Relaxed structures: Mo3VS8

The V and Mo atoms of Mo3VS8 were arranged in different patterns on the sites that they share. All patterns used one cell of 24 atoms with 8 of these sites, and the atoms and the lattice relaxed.

Mo3VS8 (P63/mmc), relaxed in rVV10:
{"group": "P6_3/mmc", "cell": {"a": 6.448, "c": 12.176}, "sites": [["Mo", "6h", 0.1668, 0.3336, 0.75], ["S", "4f", "1/3", "2/3", 0.6215], ["S", "12k", 0.1699, 0.3397, 0.1241], ["V", "2c", "1/3", "2/3", 0.25]]}

Mo3VS8 (Cmcm), relaxed in rVV10:
{"group": "Cmcm", "cell": {"a": 6.447, "b": 11.167, "c": 12.172}, "sites": [["Mo", "4c", 0, 0.0829, 0.25], ["Mo", "8g", 0.2499, 0.1669, 0.75], ["S", "8f", 0, 0.0838, 0.6213], ["S", "8f", 0, 0.4196, 0.1242], ["S", "16h", 0.245, 0.3353, 0.6241], ["V", "4c", 0, 0.417, 0.75]]}
